Relaxed structures: Zn5Se4Te

Films of Zn5Se4Te with (100) faces were cut to different thicknesses. Each has the bulk's composition, and bare surfaces. Indices refer to the conventional cell of the ordered crystal (I-4m2). On the cubic axes of the simpler crystal in which Se and Te aren't told apart, (100) is of the type {110}. The in-plane lattice was held at the bulk's, and all atoms relaxed.

The (100) surface of Zn5Se4Te (I-4m2), 4.1 Å film, relaxed in PBEsol:
20
Lattice="4.0523 0 0 0 28.5125 0 0 0 15.0271" pbc="T T F"
Te 0 21.135 6.042
Se 0 4.079 6.264
Se 0 9.71 6.368
Se 0 15.541 6.401
Se 0 26.868 6.447
Zn 2.026 3.107 7.123
Zn 2.026 20.052 7.148
Zn 2.026 14.533 7.207
Zn 2.026 8.78 7.276
Zn 2.026 25.884 7.28
Zn 0 11.627 7.747
Zn 0 0.277 7.821
Zn 0 23.036 7.751
Zn 0 5.796 7.879
Zn 0 17.364 7.904
Se 2.026 1.284 8.626
Se 2.026 12.612 8.58
Se 2.026 23.966 8.66
Se 2.026 18.336 8.763
Te 2.026 6.879 8.985

The (100) surface of Zn5Se4Te (I-4m2), 6.1 Å film, relaxed in PBEsol:
30
Lattice="4.0523 0 0 0 28.5125 0 0 0 17.0542" pbc="T T F"
Te 0 21.4 6.205
Se 0 4.098 6.39
Se 0 10.124 6.376
Se 0 15.666 6.381
Se 0 27.044 6.383
Zn 2.026 8.969 6.906
Zn 2.026 20.076 6.946
Zn 2.026 2.966 6.957
Zn 2.026 14.537 6.952
Zn 2.026 25.915 6.958
Se 2.026 1.143 8.527
Zn 0 5.291 8.527
Te 2.026 6.954 8.527
Zn 0 11.289 8.527
Se 2.026 12.718 8.527
Zn 0 16.844 8.527
Se 2.026 18.277 8.527
Zn 0 22.649 8.527
Se 2.026 24.091 8.527
Zn 0 28.226 8.527
Zn 2.026 2.966 10.097
Zn 2.026 8.969 10.148
Zn 2.026 14.537 10.102
Zn 2.026 20.076 10.108
Zn 2.026 25.915 10.096
Se 0 4.098 10.665
Se 0 10.124 10.678
Se 0 15.666 10.673
Se 0 27.044 10.672
Te 0 21.4 10.849

The (100) surface of Zn5Se4Te (I-4m2), 8.1 Å film, relaxed in PBEsol:
40
Lattice="4.0523 0 0 0 28.5125 0 0 0 19.0813" pbc="T T F"
Se 0 4.019 6.053
Se 0 10.32 6.198
Se 0 26.867 6.34
Te 0 21.297 6.424
Se 0 15.8 6.583
Zn 2.026 9.169 6.744
Zn 2.026 2.975 6.787
Zn 2.026 25.848 7.11
Zn 2.026 14.69 7.208
Zn 2.026 20.083 7.357
Zn 0 5.432 8.008
Te 2.026 7.055 8.209
Zn 0 28.304 8.28
Se 2.026 1.197 8.387
Zn 0 11.408 8.358
Zn 0 22.716 8.602
Se 2.026 12.787 8.651
Zn 0 16.949 8.707
Se 2.026 24.127 8.77
Se 2.026 18.337 8.973
Se 0 4.081 10.108
Se 0 9.871 10.312
Zn 2.026 2.692 10.375
Se 0 27.043 10.43
Zn 2.026 8.46 10.479
Se 0 15.453 10.695
Zn 2.026 25.664 10.723
Zn 2.026 14.048 10.802
Te 0 21.312 10.872
Zn 2.026 19.688 11.073
Zn 0 5.827 11.725
Zn 0 0.434 11.873
Zn 0 11.592 11.971
Zn 0 17.232 12.294
Zn 0 23.425 12.338
Se 2.026 1.544 12.499
Te 2.026 7.041 12.657
Se 2.026 12.611 12.741
Se 2.026 24.576 12.884
Se 2.026 18.275 13.028
